Crystal record: VCo3GeSi3 (R3)

VCo3GeSi3 was built from MoCo3GeSi3 (R3; itself made from CoSi by substitution) by replacing Mo by V.

Method
Quantum ESPRESSO relaxed the cell in PBEsol, with GBRV 1.5 ultrasoft PBEsol pseudopotentials, cutoffs of 50 Ry for the orbitals and 400 Ry for the density, and Gaussian smearing of 0.1 eV. A copy was also relaxed with the machine-learned potential MACE-MPA-0 and PBE (VASP).

Computing times, on virtual CPUs of a shared server
Method | k-points | One run
PBEsol (Quantum ESPRESSO) | 9×9×9 | 1.9 min on 8 CPUs
PBE (VASP) | 9×9×9 | not given
r2SCAN (VASP) | 9×9×9 | not given
MACE-MPA-0 | n/a | under 1 s on 1 CPU
One run is the wall time to compute the 8-atom cell from scratch, at fixed geometry with those k-points, plus any analysis of its bands, orbitals and charges, which differs between methods.

The density of states is a broadened average over interpolated bands, and can be 20% or more from the value at the Fermi level itself. The properties listed below are for a state with no moment on Co.

Structure
The crystal is trigonal (R3). Its primitive cell in JSON:
{"lattice_angstrom": [[3.1709, 1.8307, 2.6635], [-3.1709, 1.8307, 2.6635], [0.0, -3.6615, 2.6635]], "species": ["Si", "Si", "Si", "Co", "Co", "Co", "Ge", "V"], "fractional": [[0.1677, 0.3468, 0.648], [0.3468, 0.648, 0.1677], [0.648, 0.1677, 0.3468], [0.8631, 0.6322, 0.3632], [0.6322, 0.3632, 0.8631], [0.3632, 0.8631, 0.6322], [0.8394, 0.8394, 0.8394], [0.1395, 0.1395, 0.1395]]}

Stability
At 0 K, MACE-MPA-0 finds no imaginary vibration in a supercell of 64 atoms.

Properties
Property | Method and value
Formation energy (eV/atom) | PBEsol gives −0.447, MACE-MPA-0 gives −0.421, PBE gives −0.372
Volume per atom (Å³) | PBEsol gives 11.60, MACE-MPA-0 gives 11.79, PBE gives 12.05
Bulk modulus (GPa) | MACE-MPA-0 gives 194
Density of states at E_F (states/eV per atom) | PBEsol gives 0.92, PBE gives 0.96

It has no band gap in PBEsol, and the states at the Fermi level are mainly Co d and V d.